Crystal record: FeTa2S6 (Cm)

The starting structure is a calculated one, made by putting other elements into a structure from the Materials Project or the Crystallography Open Database and relaxing it with the learned potential PET-OMat.

How was it computed?
The geometry is from HSE06+D3 (VASP, 450 eV cutoff) under symmetry constraints. Values from r2SCAN+D3(BJ) (our DFT code) and the machine-learned potential PET-OMat-S+D3(BJ) follow a separate relaxation.

Computing times, on virtual CPUs of a shared AMD EPYC server
Method | k-points | One run
HSE06+D3 (VASP) | 2×2×2 | not given
r2SCAN+D3(BJ) (our DFT code) | 5×5×4 | 58 s on 1 CPU
MS2 (GPAW) | 5×5×4 | not given
DD-RSH-CAM (VASP) | 3×3×2 | not given
PET-OMat-S+D3(BJ) | n/a | under 1 s on 1 CPU
One run is the wall time to compute the 9-atom cell from scratch, at fixed geometry with those k-points, plus any analysis of its bands, orbitals and charges, which differs between methods. One run of DD-RSH-CAM (VASP) leaves out the run for its permittivity. Semilocal runs correct the energies, forces and stresses of HSE06+D3 (VASP) for a coarse k-mesh, and a single run's time leaves them out.

The properties listed below are for a state with no moment on Fe. The formation energy's elemental references include the S8 molecule. HSE06+D3 (VASP): In tests on layered crystals, this functional mostly had a layer's own lattice within 1%, but put the layers 2 to 3% too far apart. The HSE06+D3 k-mesh is coarse, which can put its gap about 0.1 eV off.

Where are the atoms?
The crystal is monoclinic (Cm). Its primitive cell in POSCAR format:
FeTa2S6
1.0
2.7731 -4.8022 -0.0065
2.7731 4.8022 -0.0065
-1.8252 0 6.2254
S Fe Ta
6 1 2
Direct
0.3957 0.3957 0.2412
0.2361 0.2361 0.7588
0.7637 0.0801 0.241
0.0801 0.7637 0.241
0.6034 0.9198 0.7581
0.9198 0.6034 0.7581
0.9997 0.9997 0.9997
0.6665 0.3332 0.9996
0.3332 0.6665 0.9996

What does the calculation predict?
Property | HSE06+D3 | r2SCAN+D3(BJ) | PET-OMat-S+D3(BJ)
Band gap (eV) | 1.93 | 1.34 | n/a
Formation energy (eV/atom) | n/a | −1.033 | −0.986
Volume per atom (Å³) | 18.41 | 18.24 | 17.35
Bulk modulus (GPa) | 44 | 53 | 60

In HSE06+D3 the gap is indirect; the valence edge is mainly Fe d and Ta d. BEEF-vdW in the program VASP disagrees on the volume per atom, giving 19.85 Å³.

What is known of its stability?
At 0 K, rVV10 in our DFT code finds no imaginary vibration at the zone centre.